Crystal record: CaCuAl (I4/mmm)

This crystal was derived from CaCuAl (P-62m) by relaxing it anew from a structure of space group I4/mmm.

Method
r2SCAN: meta-GGA DFT (our DFT code), gave the structure
PBEsol: plane-wave DFT (our DFT code), relaxed for itself

Computing times, on virtual CPUs of a shared AMD EPYC server
Method | k-points | One run
r2SCAN (our DFT code) | 8×8×8 | 43 s on 1 CPU
PBEsol (our DFT code) | 8×8×8 | 33 s on 1 CPU
mBEEF (VASP) | 8×8×8 | not given
SCAN (VASP) | 8×8×8 | not given
HSE06 (our DFT code) | 8×8×8 | 92 s on 8 CPUs
One run is the wall time to compute the 6-atom cell from scratch, at fixed geometry with those k-points, plus any analysis of its bands, orbitals and charges, which differs between methods.

The plasma energy is the unscreened one, from the bands' slopes on the Fermi surface, which was sampled on a fine grid of its own, and not on the k-mesh. It is not the plasmon's energy, which is shifted by transitions between bands. Among metals that have been measured, Drude fits to optical data mostly come within 10% of such values for simple and noble metals. They are up to about 40% lower for transition metals and their compounds, and lower still for strongly correlated ones. The mean over directions is a root mean square, and can be far from the value in any one direction: here the values in the basal plane and along c differ by a factor of up to 3.1. The product ρλ of resistivity and mean free path follows from the Fermi surface alone, which was sampled on a fine grid of its own, and not on the k-mesh. It assumes one mean free path λ for all electrons, and gives neither ρ nor λ by itself. The smaller it is, the less resistivity a thin film's or wire's surfaces add. As a guide to real films it is rough: among metals that have been measured, fits to resistivity against thickness match it for some, and are larger for most, at times tenfold. The mean over directions is a harmonic one, and can be far from the value in any one direction: here the values in the basal plane and along c differ by a factor of up to 9.9.

Structure
The crystal is tetragonal (I4/mmm). Its primitive cell in fractional coordinates:
a, b, c = 4.344, 4.344, 7.524 Å; α, β, γ = 106.78°, 106.78°, 90°
Al 0.5953 0.5953 0.1907
Al 0.4047 0.4047 0.8093
Ca 0.8414 0.8414 0.6828
Ca 0.1586 0.1586 0.3172
Cu 0 0.5 0
Cu 0.5 0 0

Properties
Method | Formation energy (eV/atom) | Volume per atom (Å³) | Drude plasma energy (mean over directions), in eV | Resistivity times mean free path, ρλ (mean over directions), in 10⁻¹⁶ Ω m²
r2SCAN | −0.268 | 21.60 | 4.18 | 19.2
PBEsol | −0.233 | 21.04 | 4.18 | 18.0

It has no band gap in r2SCAN. It has none in HSE06 either.

Stability
At 0 K, PBEsol finds an imaginary vibration in a supercell of 162 atoms, which may only come from too few k-points.